Relaxed structures: Hf3Mo2Se9Te

Hydrostatic pressure was applied to Hf3Mo2Se9Te. The atoms and the lattice relaxed at each pressure.

Hf3Mo2Se9Te (P3m1), at 0.5 GPa, relaxed in r2SCAN+rVV10 (our DFT code):
{"group": "P3m1", "cell": {"a": 3.619, "c": 30.901}, "sites": [["Hf", "1a", 0, 0, 0.0028], ["Hf", "1a", 0, 0, 0.2044], ["Hf", "1a", 0, 0, 0.8013], ["Mo", "1a", 0, 0, 0.4002], ["Mo", "1a", 0, 0, 0.588], ["Se", "1b", "1/3", "2/3", 0.0549], ["Se", "1b", "1/3", "2/3", 0.2566], ["Se", "1b", "1/3", "2/3", 0.4495], ["Se", "1b", "1/3", "2/3", 0.8533], ["Se", "1c", "2/3", "1/3", 0.1522], ["Se", "1c", "2/3", "1/3", 0.3509], ["Se", "1c", "2/3", "1/3", 0.5399], ["Se", "1c", "2/3", "1/3", 0.7488], ["Se", "1c", "2/3", "1/3", 0.9506], ["Te", "1b", "1/3", "2/3", 0.6466]]}

Hf3Mo2Se9Te (P3m1), at 0.5 GPa, relaxed in rVV10 (our DFT code):
{"group": "P3m1", "cell": {"a": 3.666, "c": 30.979}, "sites": [["Hf", "1a", 0, 0, 0.0027], ["Hf", "1a", 0, 0, 0.2041], ["Hf", "1a", 0, 0, 0.8014], ["Mo", "1a", 0, 0, 0.3999], ["Mo", "1a", 0, 0, 0.5885], ["Se", "1b", "1/3", "2/3", 0.0556], ["Se", "1b", "1/3", "2/3", 0.2572], ["Se", "1b", "1/3", "2/3", 0.4501], ["Se", "1b", "1/3", "2/3", 0.8541], ["Se", "1c", "2/3", "1/3", 0.1513], ["Se", "1c", "2/3", "1/3", 0.3498], ["Se", "1c", "2/3", "1/3", 0.5395], ["Se", "1c", "2/3", "1/3", 0.7481], ["Se", "1c", "2/3", "1/3", 0.9498], ["Te", "1b", "1/3", "2/3", 0.6481]]}

Hf3Mo2Se9Te (P3m1), at 1 GPa, relaxed in r2SCAN+rVV10 (our DFT code):
{"group": "P3m1", "cell": {"a": 3.61, "c": 30.656}, "sites": [["Hf", "1a", 0, 0, 0.0027], ["Hf", "1a", 0, 0, 0.2043], ["Hf", "1a", 0, 0, 0.8013], ["Mo", "1a", 0, 0, 0.4001], ["Mo", "1a", 0, 0, 0.5882], ["Se", "1b", "1/3", "2/3", 0.0554], ["Se", "1b", "1/3", "2/3", 0.257], ["Se", "1b", "1/3", "2/3", 0.4499], ["Se", "1b", "1/3", "2/3", 0.8538], ["Se", "1c", "2/3", "1/3", 0.1517], ["Se", "1c", "2/3", "1/3", 0.3504], ["Se", "1c", "2/3", "1/3", 0.5396], ["Se", "1c", "2/3", "1/3", 0.7483], ["Se", "1c", "2/3", "1/3", 0.9501], ["Te", "1b", "1/3", "2/3", 0.6473]]}

Hf3Mo2Se9Te (P3m1), at 1 GPa, relaxed in rVV10 (our DFT code):
{"group": "P3m1", "cell": {"a": 3.656, "c": 30.77}, "sites": [["Hf", "1a", 0, 0, 0.0027], ["Hf", "1a", 0, 0, 0.204], ["Hf", "1a", 0, 0, 0.8014], ["Mo", "1a", 0, 0, 0.3998], ["Mo", "1a", 0, 0, 0.5887], ["Se", "1b", "1/3", "2/3", 0.056], ["Se", "1b", "1/3", "2/3", 0.2575], ["Se", "1b", "1/3", "2/3", 0.4504], ["Se", "1b", "1/3", "2/3", 0.8546], ["Se", "1c", "2/3", "1/3", 0.1508], ["Se", "1c", "2/3", "1/3", 0.3493], ["Se", "1c", "2/3", "1/3", 0.5393], ["Se", "1c", "2/3", "1/3", 0.7477], ["Se", "1c", "2/3", "1/3", 0.9493], ["Te", "1b", "1/3", "2/3", 0.6487]]}

Hf3Mo2Se9Te (P3m1), at 1 GPa, relaxed in BEEF-vdW (VASP):
{"group": "P3m1", "cell": {"a": 3.632, "c": 31.641}, "sites": [["Hf", "1a", 0, 0, 0.0026], ["Hf", "1a", 0, 0, 0.2043], ["Hf", "1a", 0, 0, 0.8009], ["Mo", "1a", 0, 0, 0.4002], ["Mo", "1a", 0, 0, 0.5887], ["Se", "1b", "1/3", "2/3", 0.0542], ["Se", "1b", "1/3", "2/3", 0.2561], ["Se", "1b", "1/3", "2/3", 0.4493], ["Se", "1b", "1/3", "2/3", 0.8524], ["Se", "1c", "2/3", "1/3", 0.1527], ["Se", "1c", "2/3", "1/3", 0.3512], ["Se", "1c", "2/3", "1/3", 0.5408], ["Se", "1c", "2/3", "1/3", 0.7489], ["Se", "1c", "2/3", "1/3", 0.9509], ["Te", "1b", "1/3", "2/3", 0.6469]]}

Hf3Mo2Se9Te (P3m1), at 2 GPa, relaxed in r2SCAN+rVV10 (our DFT code):
{"group": "P3m1", "cell": {"a": 3.594, "c": 30.264}, "sites": [["Hf", "1a", 0, 0, 0.0027], ["Hf", "1a", 0, 0, 0.2041], ["Hf", "1a", 0, 0, 0.8013], ["Mo", "1a", 0, 0, 0.4], ["Mo", "1a", 0, 0, 0.5884], ["Se", "1b", "1/3", "2/3", 0.0561], ["Se", "1b", "1/3", "2/3", 0.2577], ["Se", "1b", "1/3", "2/3", 0.4506], ["Se", "1b", "1/3", "2/3", 0.8545], ["Se", "1c", "2/3", "1/3", 0.1508], ["Se", "1c", "2/3", "1/3", 0.3496], ["Se", "1c", "2/3", "1/3", 0.5391], ["Se", "1c", "2/3", "1/3", 0.7475], ["Se", "1c", "2/3", "1/3", 0.9493], ["Te", "1b", "1/3", "2/3", 0.6483]]}

Hf3Mo2Se9Te (P3m1), at 2 GPa, relaxed in rVV10 (our DFT code):
{"group": "P3m1", "cell": {"a": 3.636, "c": 30.443}, "sites": [["Hf", "1a", 0, 0, 0.0026], ["Hf", "1a", 0, 0, 0.2039], ["Hf", "1a", 0, 0, 0.8014], ["Mo", "1a", 0, 0, 0.3997], ["Mo", "1a", 0, 0, 0.5889], ["Se", "1b", "1/3", "2/3", 0.0568], ["Se", "1b", "1/3", "2/3", 0.2582], ["Se", "1b", "1/3", "2/3", 0.451], ["Se", "1b", "1/3", "2/3", 0.8553], ["Se", "1c", "2/3", "1/3", 0.15], ["Se", "1c", "2/3", "1/3", 0.3485], ["Se", "1c", "2/3", "1/3", 0.5387], ["Se", "1c", "2/3", "1/3", 0.7469], ["Se", "1c", "2/3", "1/3", 0.9486], ["Te", "1b", "1/3", "2/3", 0.6496]]}

Hf3Mo2Se9Te (P3m1), at 2 GPa, relaxed in BEEF-vdW (VASP):
{"group": "P3m1", "cell": {"a": 3.612, "c": 31.047}, "sites": [["Hf", "1a", 0, 0, 0.0025], ["Hf", "1a", 0, 0, 0.2038], ["Hf", "1a", 0, 0, 0.8014], ["Mo", "1a", 0, 0, 0.3998], ["Mo", "1a", 0, 0, 0.5891], ["Se", "1b", "1/3", "2/3", 0.0553], ["Se", "1b", "1/3", "2/3", 0.2567], ["Se", "1b", "1/3", "2/3", 0.45], ["Se", "1b", "1/3", "2/3", 0.854], ["Se", "1c", "2/3", "1/3", 0.1511], ["Se", "1c", "2/3", "1/3", 0.3497], ["Se", "1c", "2/3", "1/3", 0.5401], ["Se", "1c", "2/3", "1/3", 0.7483], ["Se", "1c", "2/3", "1/3", 0.9498], ["Te", "1b", "1/3", "2/3", 0.6484]]}
